Relaxed structures: Sn

In pure Sn, every Sn atom was replaced by In or Sb. Each began in the structure of Sn, and the atoms and the lattice relaxed within its symmetry.

Sn (Imma), relaxed in PBEsol (VASP):
{"group": "Imma", "cell": {"a": 5.82, "b": 5.834, "c": 3.165}, "sites": [["Sn", "4e", 0, 0.25, 0.1229]]}

Sn (Imma), relaxed in WC (GPAW):
{"group": "Imma", "cell": {"a": 5.817, "b": 5.824, "c": 3.165}, "sites": [["Sn", "4e", 0, 0.25, 0.1237]]}

Sn (Imma), relaxed in r2SCAN (VASP):
{"group": "Imma", "cell": {"a": 5.868, "b": 5.868, "c": 3.207}, "sites": [["Sn", "4e", 0, 0.25, 0.1252]]}

In (P6/mmm), unstable to distortion according to a learned potential, relaxed in PBEsol (VASP):
{"group": "P6/mmm", "cell": {"a": 3.173, "c": 3.021}, "sites": [["In", "1b", 0, 0, 0.5]]}

Sb (I41/amd), unstable to distortion according to a learned potential, relaxed in PBEsol (VASP):
{"group": "I4_1/amd", "origin": 2, "cell": {"a": 6.004, "c": 3.129}, "sites": [["Sb", "4b", 0, 0.25, 0.375]]}

Sb (I41/amd), unstable to distortion according to a learned potential, relaxed in WC (GPAW):
{"group": "I4_1/amd", "origin": 2, "cell": {"a": 5.998, "c": 3.126}, "sites": [["Sb", "4a", 0, 0.25, 0.875]]}
